Computed properties of SbPF10 (P-1)

This crystal was built from BiPF10 (P-1; itself made from BiF5 by substitution) by replacing Bi by Sb.

How was it computed?
GPAW relaxed the cell in PBE+D3(BJ), with GPAW's PBE PAW data sets, plane waves to 600 eV, Gaussian smearing of 0.02 eV, D3(BJ) dispersion. That geometry also served for the hybrid PBE0@PBE (GPAW) and r2SCAN+D3(BJ) (GPAW).

Computing times, on virtual CPUs of a shared server
Method | k-points | One run
PBE+D3(BJ) (GPAW) | 6×6×4 | 2.5 min on 6 CPUs
r2SCAN+D3(BJ) (GPAW) | 6×6×4 | 7.3 min on 8 CPUs
PBE0@PBE (GPAW) | 3×3×2 | 3.7 min on 2 CPUs
One run is the wall time to compute the 12-atom cell from scratch, at fixed geometry with those k-points, plus any analysis of its bands, orbitals and charges, which differs between methods.

An atom moved by 0.9 Å as the cell relaxed, so its bonds may not be those that it was built with. The cell's proportions changed by 63% as it relaxed. The formation energy's elemental references include orthorhombic P.

Where are the atoms?
data_SbPF10
_symmetry_space_group_name_H-M 'P-1'
_symmetry_Int_Tables_number 2
_cell_length_a 5.261
_cell_length_b 5.43
_cell_length_c 7.18
_cell_angle_alpha 76.84
_cell_angle_beta 69.7
_cell_angle_gamma 61.95
loop_
_atom_site_label
_atom_site_fract_x
_atom_site_fract_y
_atom_site_fract_z
F1 0.3148 0.8444 0.049
F2 0.1673 0.1447 0.7623
F3 0.2732 0.3124 0.3582
F4 0.9242 0.2691 0.0997
F5 0.6836 0.2014 0.5362
P1 0 0 0
Sb1 0.5 0 0.5

What does the calculation predict?
Property | PBE+D3(BJ) | PBE0@PBE | r2SCAN+D3(BJ)
Band gap (eV) | 4.16 | 7.32 | 5.01
Formation energy (eV/atom) | −2.307 | n/a | n/a
Volume per atom (Å³) | 14.10 | n/a | n/a
Harmonic-mean electron mass (m_e) | 1.246 | n/a | 1.256

In PBE+D3(BJ) the gap is nearly direct; the valence edge is mainly F p; the conduction edge is mainly F p and Sb s. Local-orbital vdW-DF-C09 in the program SIESTA has no result, as its relaxation didn't settle in 14 steps.